Computed properties of CaFe2BiO6 (R3)

The starting structure is a calculated one from the Alexandria database (agm004954166).

We optimised the atoms and lattice with plane-wave r2SCAN in our DFT code, keeping the symmetry. We then ran N12 (VASP) on the result. For comparison we relaxed it with PBEsol (our DFT code) and the machine-learned potential CHGNet 0.3.0.

Computing times, on virtual CPUs of a shared AMD EPYC server
Method | k-points | One run
r2SCAN (our DFT code) | 8×8×8 | 88 s on 4 CPUs
PBEsol (our DFT code) | 8×8×8 | 2.5 min on 1 CPU
N12 (VASP) | 8×8×8 | not given
r2SCAN+rVV10 (our DFT code) | 8×8×8 | 2.5 min on 1 CPU
HSE06 (our DFT code) | 4×4×4 | 87 s on 2 CPUs
HSEsol (our DFT code) | 4×4×4 | 84 s on 2 CPUs
CHGNet 0.3.0 | n/a | under 1 s on 1 CPU
PBEsol+DMFT (w2dynamics) | 8×8×8 | not given
One run is the wall time to compute the 10-atom cell from scratch, at fixed geometry with those k-points, plus any analysis of its bands, orbitals and charges, which differs between methods. DMFT's k-points and times are for primitive cells, which can have fewer atoms, and one run covers its bands and all the iterations of its loop.

r2SCAN tends to overstate a metal's moments. r2SCAN often misses the gap of magnetic compounds like this one. N12 is a nonseparable gradient functional of the Minnesota family, fitted to molecules and solids. The density of states is a broadened average over interpolated bands, and can be 20% or more from the value at the Fermi level itself. Bulk CaFe2BiO6 was computed with parallel spins. At its relaxed geometry under PBEsol, the lower of two antiparallel starts ends about 95 meV per magnetic atom higher, and no other order was tried. That test may not hold for r2SCAN, which finds much larger moments.

The crystal is trigonal (R3). Its primitive cell in POSCAR format:
CaFe2BiO6
1.0
2.73 1.5762 4.4525
-2.73 1.5762 4.4525
0 -3.1524 4.4525
O Ca Fe Bi
6 1 2 1
Direct
0.9065 0.0369 0.4671
0.0369 0.4671 0.9065
0.4671 0.9065 0.0369
0.5418 0.4022 0.9508
0.4022 0.9508 0.5418
0.9508 0.5418 0.4022
0.9886 0.9886 0.9886
0.7288 0.7288 0.7288
0.2256 0.2256 0.2256
0.4999 0.4999 0.4999

Formation energy (eV/atom): r2SCAN gives −1.836
Bulk modulus (GPa): CHGNet 0.3.0 gives 57
Density of states within 0.4 eV of E_F (states/eV per atom): r2SCAN gives 0.20, PBEsol gives 0.48, N12 gives 0.60

Local-orbital LDA in the program CP2K has no result, as it didn't converge within the allowed steps.

At 0 K, PBEsol finds no imaginary vibration at the zone centre, though CHGNet 0.3.0 finds it unstable, with imaginary vibration in a supercell of 80 atoms (down to 193i cm⁻¹).